Monoclinic Cu4Zn2HfTiSe8 from first principles

This crystal was modelled from Cu2ZnHfSe4 (I-4; itself made from Cu2ZnSnS4 by substitution) by replacing 50% of the Hf by Ti in an ordered pattern.

We optimised the atoms and lattice with plane-wave PBEsol in VASP, keeping the symmetry. We then ran revTPSS (VASP) on the result. For comparison we relaxed it with the machine-learned potential PET-MAD-S 1.6.

Computing times, on virtual CPUs of a shared server
Method | k-points | One run
PBEsol (VASP) | 4×4×3 | 3.1 min on 6 CPUs
revTPSS (VASP) | 4×4×3 | 8.7 min on 8 CPUs
PET-MAD-S 1.6 | n/a | under 1 s on 1 CPU
One run is the wall time to compute the 16-atom cell from scratch, at fixed geometry with those k-points, plus any analysis of its bands, orbitals and charges, which differs between methods.

data_Cu4Zn2HfTiSe8
_symmetry_space_group_name_H-M 'C2'
_symmetry_Int_Tables_number 5
_cell_length_a 7.914
_cell_length_b 11.215
_cell_length_c 7.914
_cell_angle_alpha 90
_cell_angle_beta 90.03
_cell_angle_gamma 90
loop_
_atom_site_label
_atom_site_fract_x
_atom_site_fract_y
_atom_site_fract_z
Cu1 0 0.9965 0
Cu2 0 0.5035 0.5
Cu3 0.2538 0.2502 0.2492
Zn1 0.2498 0.7498 0.2442
Se1 0.239 0.3705 0.4985
Se2 0.2503 0.3771 0.006
Se3 0.005 0.1278 0.2393
Se4 0.4971 0.1246 0.2505
Ti1 0 0.5006 0
Hf1 0 0.9992 0.5

Hf has 4 Se at 2.52 Å; Ti has 4 Se at 2.42 Å; Zn has 4 Se at 2.44 to 2.45 Å.

At 0 K, PET-MAD-S 1.6 finds no imaginary vibration in a supercell of 64 atoms.

Property | Method and value
Band gap (eV) | PBEsol gives 0.73, revTPSS gives 0.82
Formation energy (eV/atom) | PBEsol gives −0.565, PET-MAD-S 1.6 gives −0.729
Volume per atom (Å³) | PBEsol gives 21.95, PET-MAD-S 1.6 gives 22.42
Bulk modulus (GPa) | PET-MAD-S 1.6 gives 66
Harmonic-mean electron mass (m_e) | PBEsol gives 0.741

In PBEsol the gap is direct in this ordered cell; the valence edge is mainly Cu d and Se p.